Relaxed structures: MnFe2Ni3

Films of MnFe2Ni3 with (001) faces were cut to different thicknesses. Each has the bulk's composition, and bare surfaces. Indices refer to the conventional cell of the ordered crystal (P2/m). On the tetragonal axes of the simpler crystal in which Mn and Fe aren't told apart, (001) is of the type {101}. The in-plane lattice was held at the bulk's, and all atoms relaxed.

The (001) surface of MnFe2Ni3 (P2/m), 6.1 Å film, spin-polarized, relaxed in PBEsol (VASP):
6
Lattice="2.4613 0 0 0 4.3183 0 0 0 17.0767" pbc="T T F"
Fe 0 0.433 6.463
Ni 1.231 2.605 6.522
Mn 0 2.088 8.538
Ni 1.231 4.248 8.538
Ni 1.231 1.572 10.554
Fe 0 3.744 10.614

The (001) surface of MnFe2Ni3 (P2/m), 12.2 Å film, spin-polarized, relaxed in PBEsol (VASP):
12
Lattice="2.4613 0 0 0 4.3183 0 0 0 23.1543" pbc="T T F"
Fe 0 0.455 6.453
Ni 1.231 2.628 6.53
Mn 0 2.078 8.54
Ni 1.231 4.246 8.501
Ni 1.231 1.363 10.569
Fe 0 3.539 10.575
Fe 0 0.567 12.579
Ni 1.231 2.743 12.586
Mn 0 2.028 14.614
Ni 1.231 4.178 14.653
Ni 1.231 1.478 16.625
Fe 0 3.651 16.701

The (001) surface of MnFe2Ni3 (P2/m), 18.2 Å film, spin-polarized, relaxed in PBEsol (VASP):
18
Lattice="2.4613 0 0 0 4.3183 0 0 0 29.232" pbc="T T F"
Fe 0 0.462 6.454
Ni 1.231 2.635 6.529
Mn 0 2.08 8.538
Ni 1.231 4.248 8.501
Ni 1.231 1.358 10.565
Fe 0 3.532 10.572
Fe 0 0.574 12.575
Ni 1.231 2.742 12.587
Mn 0 2.018 14.616
Ni 1.231 4.177 14.616
Ni 1.231 1.293 16.645
Fe 0 3.461 16.657
Fe 0 0.503 18.66
Ni 1.231 2.677 18.667
Mn 0 1.955 20.694
Ni 1.231 4.105 20.731
Ni 1.231 1.401 22.703
Fe 0 3.573 22.778
